Relaxed structures: ScNi5Al4

In ScNi5Al4, one Ni atom in 20 (14-fold site) was replaced by Mn, Cu or Ag. All runs used one cell of 40 atoms, in which the atoms and the lattice relaxed.

ScNi5Al4 (P4/mmm), relaxed in PBEsol:
{"group": "P4/mmm", "cell": {"a": 2.887, "c": 14.864}, "sites": [["Al", "2g", 0, 0, 0.2132], ["Al", "2g", 0, 0, 0.4048], ["Ni", "1d", 0.5, 0.5, 0.5], ["Ni", "2h", 0.5, 0.5, 0.1216], ["Ni", "2h", 0.5, 0.5, 0.3107], ["Sc", "1a", 0, 0, 0]]}

ScNi5Al4 (P4/mmm), relaxed in HSE06:
{"group": "P4/mmm", "cell": {"a": 2.897, "c": 14.88}, "sites": [["Al", "2g", 0, 0, 0.2143], ["Al", "2g", 0, 0, 0.405], ["Ni", "1d", 0.5, 0.5, 0.5], ["Ni", "2h", 0.5, 0.5, 0.1237], ["Ni", "2h", 0.5, 0.5, 0.3118], ["Sc", "1a", 0, 0, 0]]}

Mn substituting for Ni (14-fold site) in ScNi5Al4 (P4/mmm), 1 in 20, relaxed in r2SCAN:
{"group": "I4mm", "cell": {"a": 5.774, "c": 29.911}, "sites": [["Al", "8c", 0.2479, 0.2479, 0.3574], ["Al", "8c", 0.2483, 0.2483, 0.4529], ["Al", "8c", 0.249, 0.249, 0.0476], ["Al", "8c", 0.2499, 0.2499, 0.1426], ["Mn", "2a", 0, 0, 0.406], ["Ni", "2a", 0, 0, 0.0938], ["Ni", "2a", 0, 0, 0.1878], ["Ni", "2a", 0, 0, 0.3106], ["Ni", "2a", 0, 0, 0.5013], ["Ni", "2a", 0, 0, 0.5933], ["Ni", "2a", 0, 0, 0.6876], ["Ni", "2a", 0, 0, 0.813], ["Ni", "2a", 0, 0, 0.9058], ["Ni", "2a", 0, 0, 0.9991], ["Ni", "4b", 0, 0.5, 0.001], ["Ni", "4b", 0, 0.5, 0.0943], ["Ni", "4b", 0, 0.5, 0.1881], ["Ni", "4b", 0, 0.5, 0.3111], ["Ni", "4b", 0, 0.5, 0.4061], ["Sc", "8c", 0.2498, 0.2498, 0.7497]]}

Mn substituting for Ni (14-fold site) in ScNi5Al4 (P4/mmm), 1 in 20, relaxed in PBEsol:
{"group": "I4mm", "cell": {"a": 5.768, "c": 29.795}, "sites": [["Al", "8c", 0.2484, 0.2484, 0.3567], ["Al", "8c", 0.2484, 0.2484, 0.4527], ["Al", "8c", 0.249, 0.249, 0.0478], ["Al", "8c", 0.2499, 0.2499, 0.1432], ["Mn", "2a", 0, 0, 0.4054], ["Ni", "2a", 0, 0, 0.0943], ["Ni", "2a", 0, 0, 0.1888], ["Ni", "2a", 0, 0, 0.31], ["Ni", "2a", 0, 0, 0.501], ["Ni", "2a", 0, 0, 0.5937], ["Ni", "2a", 0, 0, 0.6886], ["Ni", "2a", 0, 0, 0.8121], ["Ni", "2a", 0, 0, 0.9054], ["Ni", "2a", 0, 0, 0.999], ["Ni", "4b", 0, 0.5, 0.001], ["Ni", "4b", 0, 0.5, 0.0947], ["Ni", "4b", 0, 0.5, 0.1891], ["Ni", "4b", 0, 0.5, 0.3101], ["Ni", "4b", 0, 0.5, 0.4056], ["Sc", "8c", 0.2498, 0.2498, 0.7498]]}

Mn substituting for Ni (14-fold site) in ScNi5Al4 (P4/mmm), 1 in 20, relaxed in HSE06:
{"group": "I4mm", "cell": {"a": 5.791, "c": 29.786}, "sites": [["Al", "8c", 0.2472, 0.2472, 0.3576], ["Al", "8c", 0.2476, 0.2476, 0.4527], ["Al", "8c", 0.2492, 0.2492, 0.0476], ["Al", "8c", 0.2493, 0.2493, 0.1427], ["Mn", "2a", 0, 0, 0.406], ["Ni", "2a", 0, 0, 0.093], ["Ni", "2a", 0, 0, 0.1877], ["Ni", "2a", 0, 0, 0.3105], ["Ni", "2a", 0, 0, 0.5016], ["Ni", "2a", 0, 0, 0.5931], ["Ni", "2a", 0, 0, 0.6869], ["Ni", "2a", 0, 0, 0.8138], ["Ni", "2a", 0, 0, 0.9064], ["Ni", "2a", 0, 0, 0.9989], ["Ni", "4b", 0, 0.5, 0.001], ["Ni", "4b", 0, 0.5, 0.0939], ["Ni", "4b", 0, 0.5, 0.1878], ["Ni", "4b", 0, 0.5, 0.3113], ["Ni", "4b", 0, 0.5, 0.4064], ["Sc", "8c", 0.2494, 0.2494, 0.7498]]}

Cu substituting for Ni (14-fold site) in ScNi5Al4 (P4/mmm), 1 in 20, relaxed in r2SCAN:
{"group": "I4mm", "cell": {"a": 5.78, "c": 29.958}, "sites": [["Al", "8c", 0.2466, 0.2466, 0.8563], ["Al", "8c", 0.2469, 0.2469, 0.9534], ["Al", "8c", 0.2493, 0.2493, 0.5479], ["Al", "8c", 0.2499, 0.2499, 0.1429], ["Cu", "2a", 0, 0, 0.4049], ["Ni", "2a", 0, 0, 0.0013], ["Ni", "2a", 0, 0, 0.0946], ["Ni", "2a", 0, 0, 0.1884], ["Ni", "2a", 0, 0, 0.3116], ["Ni", "2a", 0, 0, 0.5002], ["Ni", "2a", 0, 0, 0.5949], ["Ni", "2a", 0, 0, 0.6883], ["Ni", "2a", 0, 0, 0.8103], ["Ni", "2a", 0, 0, 0.9056], ["Ni", "4b", 0, 0.5, 0.0003], ["Ni", "4b", 0, 0.5, 0.0945], ["Ni", "4b", 0, 0.5, 0.1881], ["Ni", "4b", 0, 0.5, 0.3114], ["Ni", "4b", 0, 0.5, 0.4056], ["Sc", "8c", 0.2498, 0.2498, 0.2496]]}

Cu substituting for Ni (14-fold site) in ScNi5Al4 (P4/mmm), 1 in 20, relaxed in PBEsol:
{"group": "I4mm", "cell": {"a": 5.777, "c": 29.824}, "sites": [["Al", "8c", 0.2465, 0.2465, 0.8556], ["Al", "8c", 0.2468, 0.2468, 0.9532], ["Al", "8c", 0.2493, 0.2493, 0.5481], ["Al", "8c", 0.2499, 0.2499, 0.1435], ["Cu", "2a", 0, 0, 0.4045], ["Ni", "2a", 0, 0, 0.0013], ["Ni", "2a", 0, 0, 0.095], ["Ni", "2a", 0, 0, 0.1892], ["Ni", "2a", 0, 0, 0.3108], ["Ni", "2a", 0, 0, 0.5], ["Ni", "2a", 0, 0, 0.5953], ["Ni", "2a", 0, 0, 0.6893], ["Ni", "2a", 0, 0, 0.8093], ["Ni", "2a", 0, 0, 0.9053], ["Ni", "4b", 0, 0.5, 0.0003], ["Ni", "4b", 0, 0.5, 0.0948], ["Ni", "4b", 0, 0.5, 0.189], ["Ni", "4b", 0, 0.5, 0.3105], ["Ni", "4b", 0, 0.5, 0.4053], ["Sc", "8c", 0.2497, 0.2497, 0.2496]]}

Cu substituting for Ni (14-fold site) in ScNi5Al4 (P4/mmm), 1 in 20, relaxed in HSE06:
{"group": "I4mm", "cell": {"a": 5.78, "c": 30.072}, "sites": [["Al", "8c", 0.2458, 0.2458, 0.9536], ["Al", "8c", 0.2458, 0.2458, 0.8559], ["Al", "8c", 0.2492, 0.2492, 0.5481], ["Al", "8c", 0.25, 0.25, 0.6429], ["Cu", "2a", 0, 0, 0.4046], ["Ni", "2a", 0, 0, 0.0019], ["Ni", "2a", 0, 0, 0.0951], ["Ni", "2a", 0, 0, 0.1882], ["Ni", "2a", 0, 0, 0.3117], ["Ni", "2a", 0, 0, 0.5001], ["Ni", "2a", 0, 0, 0.5952], ["Ni", "2a", 0, 0, 0.6883], ["Ni", "2a", 0, 0, 0.8099], ["Ni", "2a", 0, 0, 0.9052], ["Ni", "4b", 0, 0.5, 0.0005], ["Ni", "4b", 0, 0.5, 0.0947], ["Ni", "4b", 0, 0.5, 0.1879], ["Ni", "4b", 0, 0.5, 0.3113], ["Ni", "4b", 0, 0.5, 0.4053], ["Sc", "8c", 0.2496, 0.2496, 0.2495]]}

Ag substituting for Ni (14-fold site) in ScNi5Al4 (P4/mmm), 1 in 20, relaxed in r2SCAN:
{"group": "I4mm", "cell": {"a": 5.804, "c": 30.092}, "sites": [["Ag", "2a", 0, 0, 0.4052], ["Al", "8c", 0.2403, 0.2403, 0.955], ["Al", "8c", 0.241, 0.241, 0.8543], ["Al", "8c", 0.2484, 0.2484, 0.5487], ["Al", "8c", 0.2499, 0.2499, 0.6431], ["Ni", "2a", 0, 0, 0.004], ["Ni", "2a", 0, 0, 0.0954], ["Ni", "2a", 0, 0, 0.1879], ["Ni", "2a", 0, 0, 0.3109], ["Ni", "2a", 0, 0, 0.5007], ["Ni", "2a", 0, 0, 0.5954], ["Ni", "2a", 0, 0, 0.6884], ["Ni", "2a", 0, 0, 0.8075], ["Ni", "2a", 0, 0, 0.9049], ["Ni", "4b", 0, 0.5, 0.0011], ["Ni", "4b", 0, 0.5, 0.0951], ["Ni", "4b", 0, 0.5, 0.1879], ["Ni", "4b", 0, 0.5, 0.3105], ["Ni", "4b", 0, 0.5, 0.4055], ["Sc", "8c", 0.2489, 0.2489, 0.2489]]}

Ag substituting for Ni (14-fold site) in ScNi5Al4 (P4/mmm), 1 in 20, relaxed in PBEsol:
{"group": "I4mm", "cell": {"a": 5.8, "c": 29.947}, "sites": [["Ag", "2a", 0, 0, 0.4048], ["Al", "8c", 0.2405, 0.2405, 0.9547], ["Al", "8c", 0.2411, 0.2411, 0.8538], ["Al", "8c", 0.2483, 0.2483, 0.5489], ["Al", "8c", 0.2498, 0.2498, 0.6437], ["Ni", "2a", 0, 0, 0.0039], ["Ni", "2a", 0, 0, 0.0956], ["Ni", "2a", 0, 0, 0.1887], ["Ni", "2a", 0, 0, 0.3102], ["Ni", "2a", 0, 0, 0.5005], ["Ni", "2a", 0, 0, 0.5958], ["Ni", "2a", 0, 0, 0.6893], ["Ni", "2a", 0, 0, 0.8065], ["Ni", "2a", 0, 0, 0.9047], ["Ni", "4b", 0, 0.5, 0.0011], ["Ni", "4b", 0, 0.5, 0.0954], ["Ni", "4b", 0, 0.5, 0.1888], ["Ni", "4b", 0, 0.5, 0.3096], ["Ni", "4b", 0, 0.5, 0.4052], ["Sc", "8c", 0.2487, 0.2487, 0.2489]]}

Ag substituting for Ni (14-fold site) in ScNi5Al4 (P4/mmm), 1 in 20, relaxed in HSE06:
{"group": "I4mm", "cell": {"a": 5.803, "c": 30.2}, "sites": [["Ag", "2a", 0, 0, 0.4051], ["Al", "8c", 0.2394, 0.2394, 0.9551], ["Al", "8c", 0.2408, 0.2408, 0.854], ["Al", "8c", 0.2483, 0.2483, 0.5488], ["Al", "8c", 0.2498, 0.2498, 0.6432], ["Ni", "2a", 0, 0, 0.0047], ["Ni", "2a", 0, 0, 0.0959], ["Ni", "2a", 0, 0, 0.1878], ["Ni", "2a", 0, 0, 0.3109], ["Ni", "2a", 0, 0, 0.5005], ["Ni", "2a", 0, 0, 0.5956], ["Ni", "2a", 0, 0, 0.6883], ["Ni", "2a", 0, 0, 0.8072], ["Ni", "2a", 0, 0, 0.9043], ["Ni", "4b", 0, 0.5, 0.0013], ["Ni", "4b", 0, 0.5, 0.0953], ["Ni", "4b", 0, 0.5, 0.1877], ["Ni", "4b", 0, 0.5, 0.3106], ["Ni", "4b", 0, 0.5, 0.4052], ["Sc", "8c", 0.2489, 0.2489, 0.2488]]}
